Relaxed structures: Hf2TiSe4Te2

In Hf2TiSe4Te2, every Ti atom was replaced by V, Zr or Sn. Each began in the structure of Hf2TiSe4Te2, and the atoms and the lattice relaxed within its symmetry.

Hf2TiSe4Te2 (C2/m), relaxed in rev-vdW-DF2 (Quantum ESPRESSO):
{"group": "C2/m", "cell": {"a": 14.593, "b": 3.723, "c": 8.993, "beta": 107.72}, "sites": [["Hf", "4i", 0.1593, 0.5, 0.3193], ["Se", "4i", 0.0274, 0.5, 0.8166], ["Se", "4i", 0.1848, 0, 0.1273], ["Te", "4i", 0.1325, 0, 0.5478], ["Ti", "2a", 0, 0, 0]]}

Hf2VSe4Te2 (C2/m), relaxed in rev-vdW-DF2 (Quantum ESPRESSO):
{"group": "C2/m", "cell": {"a": 14.614, "b": 3.652, "c": 8.881, "beta": 108.72}, "sites": [["Hf", "4i", 0.1571, 0.5, 0.3151], ["Se", "4i", 0.0296, 0.5, 0.8209], ["Se", "4i", 0.1837, 0, 0.1212], ["Te", "4i", 0.1326, 0, 0.5505], ["V", "2a", 0, 0, 0]]}

Hf2ZrSe4Te2 (C2/m), relaxed in r2SCAN+D3(BJ) (VASP):
{"group": "C2/m", "cell": {"a": 14.679, "b": 3.84, "c": 9.147, "beta": 106.6}, "sites": [["Hf", "4i", 0.1632, 0.5, 0.324], ["Se", "4i", 0.0234, 0.5, 0.8073], ["Se", "4i", 0.1885, 0, 0.1383], ["Te", "4i", 0.1341, 0, 0.5411], ["Zr", "2a", 0, 0, 0]]}

Hf2ZrSe4Te2 (C2/m), relaxed in rev-vdW-DF2 (Quantum ESPRESSO):
{"group": "C2/m", "cell": {"a": 14.612, "b": 3.809, "c": 9.143, "beta": 106.83}, "sites": [["Hf", "4i", 0.1627, 0.5, 0.3231], ["Se", "4i", 0.0256, 0.5, 0.8063], ["Se", "4i", 0.1905, 0, 0.1368], ["Te", "4i", 0.1323, 0, 0.5423], ["Zr", "2a", 0, 0, 0]]}

Hf2SnSe4Te2 (C2/m), relaxed in rev-vdW-DF2 (Quantum ESPRESSO):
{"group": "C2/m", "cell": {"a": 14.723, "b": 3.801, "c": 9.257, "beta": 105.14}, "sites": [["Hf", "4i", 0.1684, 0.5, 0.3247], ["Se", "4i", 0.0191, 0.5, 0.7962], ["Se", "4i", 0.1956, 0, 0.1426], ["Sn", "2a", 0, 0, 0], ["Te", "4i", 0.1312, 0, 0.5416]]}

Hf2SnSe4Te2 (C2/m), held on the lattice of Hf2TiSe4Te2, relaxed in r2SCAN+D3(BJ) (VASP):
{"group": "C2/m", "cell": {"a": 14.668, "b": 3.747, "c": 8.99, "beta": 107.45}, "sites": [["Hf", "4i", 0.1675, 0.5, 0.3261], ["Se", "4i", 0.0218, 0.5, 0.8002], ["Se", "4i", 0.1929, 0, 0.1373], ["Sn", "2a", 0, 0, 0], ["Te", "4i", 0.131, 0, 0.5439]]}

Hf2SnSe4Te2 (C2/m), held on the lattice of Hf2TiSe4Te2, relaxed in rev-vdW-DF2 (Quantum ESPRESSO):
{"group": "C2/m", "cell": {"a": 14.596, "b": 3.723, "c": 8.994, "beta": 107.73}, "sites": [["Hf", "4i", 0.1674, 0.5, 0.3276], ["Se", "4i", 0.0228, 0.5, 0.7949], ["Se", "4i", 0.1967, 0, 0.14], ["Sn", "2a", 0, 0, 0], ["Te", "4i", 0.1286, 0, 0.5461]]}
